Relaxed structures: Fe3Ir

In Fe3Ir, a fraction x of the Fe atoms was replaced by Mn. Every composition used one cell of 16 atoms with 12 of these sites, and the atoms and the lattice relaxed.

Fe3Ir (Fm-3m), spin-polarized, relaxed in r2SCAN (VASP):
{"group": "Fm-3m", "cell": {"a": 5.883}, "sites": [["Fe", "4a", 0, 0, 0], ["Fe", "8c", 0.25, 0.25, 0.25], ["Ir", "4b", 0, 0, 0.5]]}

Fe3Ir (Fm-3m), spin-polarized, relaxed in PBEsol (Quantum ESPRESSO):
{"group": "Fm-3m", "cell": {"a": 5.809}, "sites": [["Fe", "4a", 0, 0, 0], ["Fe", "8c", 0.25, 0.25, 0.25], ["Ir", "4b", 0, 0, 0.5]]}

MnFe11Ir4 (Pm-3m), spin-polarized, relaxed in PBEsol (Quantum ESPRESSO):
{"group": "Pm-3m", "cell": {"a": 5.806}, "sites": [["Fe", "3c", 0, 0.5, 0.5], ["Fe", "8g", 0.2503, 0.2503, 0.2503], ["Ir", "1b", 0.5, 0.5, 0.5], ["Ir", "3d", 0, 0, 0.5], ["Mn", "1a", 0, 0, 0]]}

Mn2FeIr (Fm-3m), spin-polarized, relaxed in r2SCAN (VASP):
{"group": "Fm-3m", "cell": {"a": 5.936}, "sites": [["Fe", "4a", 0, 0, 0], ["Ir", "4b", 0, 0, 0.5], ["Mn", "8c", 0.25, 0.25, 0.25]]}

Mn2FeIr (Fm-3m), spin-polarized, relaxed in PBEsol (Quantum ESPRESSO):
{"group": "Fm-3m", "cell": {"a": 5.792}, "sites": [["Fe", "4a", 0, 0, 0], ["Ir", "4b", 0, 0, 0.5], ["Mn", "8c", 0.25, 0.25, 0.25]]}

Mn3Ir (Fm-3m), spin-polarized, relaxed in r2SCAN (VASP):
{"group": "Fm-3m", "cell": {"a": 6.179}, "sites": [["Ir", "4b", 0, 0, 0.5], ["Mn", "4a", 0, 0, 0], ["Mn", "8c", 0.25, 0.25, 0.25]]}

Mn3Ir (Fm-3m), spin-polarized, relaxed in PBEsol (Quantum ESPRESSO) (doubtful):
{"group": "Fm-3m", "cell": {"a": 5.826}, "sites": [["Ir", "4b", 0, 0, 0.5], ["Mn", "4a", 0, 0, 0], ["Mn", "8c", 0.25, 0.25, 0.25]]}
